Relaxed structures: Co9Se8

One point defect at a time was put into Co9Se8: Se vacancy (5-fold site); Co interstitial. The perfect cell has 34 atoms. Its lattice was held, and the atoms relaxed.

Co9Se8 (I4/mmm), relaxed in PBEsol:
{"group": "I4/mmm", "cell": {"a": 7.178, "c": 10.151}, "sites": [["Co", "2a", 0, 0, 0], ["Co", "16n", 0, 0.2468, 0.3767], ["Se", "4d", 0, 0.5, 0.25], ["Se", "4e", 0, 0, 0.2352], ["Se", "8h", 0.2351, 0.2351, 0]]}

A neutral Se vacancy (5-fold site) in Co9Se8 (I4/mmm), 34-atom cell, spin-polarized, relaxed in PBEsol:
{"group": "P4mm", "cell": {"a": 7.178, "c": 10.151}, "sites": [["Co", "1a", 0, 0, 0.0126], ["Co", "1b", 0.5, 0.5, 0.4987], ["Co", "4e", 0, 0.2333, 0.6264], ["Co", "4e", 0, 0.2484, 0.3784], ["Co", "4f", 0.2536, 0.5, 0.1208], ["Co", "4f", 0.2539, 0.5, 0.8761], ["Se", "1a", 0, 0, 0.2385], ["Se", "1b", 0.5, 0.5, 0.2626], ["Se", "1b", 0.5, 0.5, 0.7344], ["Se", "2c", 0, 0.5, 0.2482], ["Se", "2c", 0, 0.5, 0.7484], ["Se", "4d", 0.2321, 0.2321, 0.9982], ["Se", "4d", 0.266, 0.266, 0.4989]]}

A neutral Co interstitial in Co9Se8 (I4/mmm), 34-atom cell, spin-polarized, relaxed in PBEsol:
35
Lattice="0 -5.0754 -5.0754 0 -5.0754 5.0754 -10.1508 0 0" pbc="T T T"
Co -0.007 -5.075 -5.022
Co -2.041 -5.075 -3.037
Se -2.529 -7.535 -2.556
Se -10.006 -5.075 -2.621
Se -2.529 -2.616 -2.556
Se -7.61 -7.596 -2.53
Se -7.61 -2.554 -2.53
Se -5.12 -5.075 -2.414
Co -8.866 -6.346 -1.19
Co -1.238 -6.34 -1.161
Co -8.866 -3.805 -1.19
Co -1.238 -3.811 -1.161
Se -5.109 -7.451 -0.04
Co -5.093 -5.075 -0.022
Se -5.109 -2.7 -0.04
Se -10.137 -7.774 0.059
Se -7.454 -5.075 0.053
Se -2.691 -5.075 0.058
Se -10.137 -2.377 0.059
Co -6.356 -8.894 1.225
Co -3.898 -8.888 1.207
Co -6.356 -1.256 1.225
Co -3.898 -1.262 1.207
Co -8.9 -6.324 1.298
Co -1.247 -6.333 1.302
Co -8.9 -3.826 1.298
Co -1.247 -3.818 1.302
Se -5.103 -5.075 2.349
Se -0.006 -5.075 2.734
Co -3.847 -6.357 3.752
Co -6.34 -6.32 3.803
Co -6.34 -3.831 3.803
Co -3.847 -3.793 3.752
Se -2.43 -5.075 4.914
Se -7.778 -5.075 5.064
